Relaxed structures: CaTeO4

One point defect at a time was put into CaTeO4: O vacancy; Te vacancy; Ca interstitial. The perfect cell has 24 atoms. Its lattice was held, and the atoms relaxed.

CaTeO4 (I41/a), relaxed in r2SCAN (VASP):
{"group": "I4_1/a", "origin": 2, "cell": {"a": 5.269, "c": 11.41}, "sites": [["Ca", "4a", 0, 0.25, 0.125], ["O", "16f", 0.1653, 0.0063, 0.7102], ["Te", "4b", 0, 0.25, 0.625]]}

A neutral O vacancy in CaTeO4 (I41/a), 24-atom cell, relaxed in r2SCAN (VASP):
23
Lattice="2.6347 -2.6347 5.705 -2.6347 2.6347 5.705 -5.2693 -5.2693 0" pbc="T T T"
O -1.521 -1.96 0.923
O -3.949 -3.521 0.986
Ca -5.275 -2.683 2.891
Ca 0.128 -2.492 2.86
O -1.803 -1.326 3.727
O -3.584 -4.093 3.944
O -0.82 -3.882 4.635
O -6.171 -3.988 4.759
O -4.386 -1.419 4.786
O 0.845 -1.359 4.827
Ca -2.539 -2.636 5.587
Te -5.195 -5.221 5.696
Ca -2.668 2.547 5.754
O -3.952 -4.335 6.728
O -1.239 -0.822 6.666
O -1.444 -3.426 7.606
O 1.302 -1.816 7.579
O -6.496 -3.487 7.712
Te -0.039 -2.654 8.493
Te -5.147 -2.469 8.485
O -0.859 -1.376 9.515
O -4.28 -3.721 9.686
Te -2.79 -2.728 11.213

A neutral O vacancy in CaTeO4 (I41/a), 24-atom cell, relaxed in PBEsol (VASP):
23
Lattice="2.6271 -2.6271 5.6473 -2.6271 2.6271 5.6473 -5.2542 -5.2542 0" pbc="T T T"
O -1.536 -1.913 0.915
O -3.921 -3.53 1.023
Te -2.539 -5.095 2.769
Ca -5.267 -2.654 2.863
O -1.787 -1.333 3.669
O -3.658 -4.143 4.008
O -0.875 -3.868 4.538
O -6.202 -3.974 4.681
O -4.36 -1.447 4.754
O 0.881 -1.407 4.762
Ca -2.496 -2.578 5.54
Te -5.109 -5.173 5.57
Ca -2.655 2.517 5.706
O -1.152 -0.822 6.596
O -3.948 -4.247 6.705
O -1.461 -3.418 7.503
O 1.355 -1.78 7.495
O -6.519 -3.484 7.635
Te -0.026 -2.631 8.367
Ca -2.49 0.126 8.467
O -0.901 -1.396 9.432
O -4.241 -3.723 9.619
Te -2.797 -2.722 11.076

A neutral Ca interstitial in CaTeO4 (I41/a), 24-atom cell, relaxed in r2SCAN (VASP):
25
Lattice="2.6347 -2.6347 5.705 -2.6347 2.6347 5.705 -5.2693 -5.2693 0" pbc="T T T"
O -1.394 -1.689 1.004
Ca -0.001 -2.604 2.858
Ca -5.457 -4.991 3.195
O -3.419 -3.792 3.447
O -1.881 -1.039 3.741
O -4.369 -0.743 4.461
O -0.667 -3.604 4.733
O 0.821 -1.059 4.789
O -5.903 -4.011 5.086
Ca -2.66 -2.592 5.526
Te -0.216 -5.019 5.818
Te 0.103 -0.114 6.191
O -5.734 -1.559 6.427
O -1.451 -0.907 6.709
O -1.687 -4.541 6.859
O -4.204 -3.992 7.033
O 1.202 -1.281 7.375
O -6.624 -3.499 7.74
O -3.434 -1.855 7.765
Te -5.106 -2.487 8.208
Te -0.601 -2.622 8.665
Ca -2.886 -4.844 8.76
O -0.571 -0.954 9.458
O -4.473 -3.494 9.695
Ca -5.255 -5.208 11.344

A neutral Ca interstitial in CaTeO4 (I41/a), 24-atom cell, relaxed in PBEsol (VASP):
25
Lattice="2.6271 -2.6271 5.6473 -2.6271 2.6271 5.6473 -5.2542 -5.2542 0" pbc="T T T"
O -1.416 -1.68 0.98
Ca -0.033 -2.595 2.823
Ca -5.407 -4.989 3.156
O -3.416 -3.773 3.441
O -1.843 -1.024 3.687
O -4.328 -0.754 4.395
O -0.704 -3.537 4.684
O 0.852 -1.033 4.755
O -5.904 -3.967 5.008
Ca -2.665 -2.564 5.444
Te -0.245 -5.021 5.703
Te 0.07 -0.087 6.138
O -5.719 -1.595 6.376
O -1.49 -0.913 6.63
O -1.701 -4.545 6.798
O -4.155 -3.983 6.98
O 1.147 -1.317 7.353
O -6.571 -3.549 7.68
O -3.366 -1.878 7.7
Te -5.069 -2.472 8.142
Te -0.557 -2.586 8.488
Ca -2.85 -4.831 8.698
O -0.624 -0.924 9.345
O -4.405 -3.462 9.681
Ca -5.276 -5.223 11.216
